Relaxed structures: ZnSiSb2

Films of ZnSiSb2 with (11-20) faces were cut to different thicknesses. Each has the bulk's composition, and bare surfaces. Indices refer to the conventional cell of the ordered crystal (R3m). The in-plane lattice was held at the bulk's, and all atoms relaxed.

The (11-20) surface of ZnSiSb2 (R3m), 4.3 Å film, relaxed in PBEsol:
8
Lattice="7.3325 0.0008 0 -2.4861 6.9635 0 0 0 15.1352" pbc="T T F"
Sb 1.033 4.523 5.995
Sb 5.921 1.004 6.544
Si -0.901 3.445 7.161
Zn 1.184 6.697 7.398
Zn 2.427 3.215 7.737
Si -2.144 6.927 7.974
Sb 4.678 4.486 8.592
Sb 2.276 1.041 9.14

The (11-20) surface of ZnSiSb2 (R3m), 6.4 Å film, relaxed in PBEsol:
12
Lattice="7.3325 0.0008 0 -2.4861 6.9635 0 0 0 17.2704" pbc="T T F"
Sb 1.17 4.323 6.133
Sb 6.136 0.967 6.461
Zn 1.342 6.728 7.048
Si -0.784 3.327 7.432
Si 7.207 0.107 8.635
Sb 2.259 1.085 8.635
Zn 1.847 3.698 8.635
Sb 4.491 4.465 8.635
Si -0.784 3.327 9.838
Zn 1.342 6.728 10.222
Sb 6.136 0.967 10.809
Sb 1.17 4.323 11.137

The (11-20) surface of ZnSiSb2 (R3m), 8.5 Å film, relaxed in PBEsol:
16
Lattice="7.3325 0.0008 0 -2.4861 6.9635 0 0 0 19.4056" pbc="T T F"
Sb 1.168 4.346 5.937
Sb 6.183 0.891 6.521
Si -0.827 3.39 7.063
Zn 1.342 6.691 7.065
Zn 2.013 3.554 8.363
Sb 4.676 4.398 8.608
Si 0.009 0.096 8.694
Sb 2.398 1.008 8.765
Sb 1.155 4.49 10.641
Si -1.234 3.578 10.711
Sb 5.919 0.916 10.797
Zn 3.256 0.073 11.043
Zn 2.585 3.209 12.341
Si -2.07 6.871 12.343
Sb 4.94 4.373 12.885
Sb 2.411 0.864 13.468

The (11-20) surface of ZnSiSb2 (R3m), 10.7 Å film, relaxed in PBEsol:
20
Lattice="7.3325 0.0008 0 -2.4861 6.9635 0 0 0 21.5408" pbc="T T F"
Sb 1.189 4.257 6.01
Sb 6.24 0.9 6.496
Zn 1.434 6.661 6.949
Si -0.844 3.375 7.128
Zn 1.979 3.511 8.479
Sb 2.469 0.977 8.591
Si 0.071 0.132 8.682
Sb 4.647 4.434 8.655
Zn 3.465 0.063 10.77
Sb 5.992 0.899 10.77
Si 6.033 3.573 10.77
Sb 1.118 4.426 10.77
Si 0.071 0.132 12.859
Sb 4.647 4.434 12.886
Sb 2.469 0.977 12.95
Zn 1.979 3.511 13.061
Si -0.844 3.375 14.413
Zn 1.434 6.661 14.592
Sb 6.24 0.9 15.045
Sb 1.189 4.257 15.531
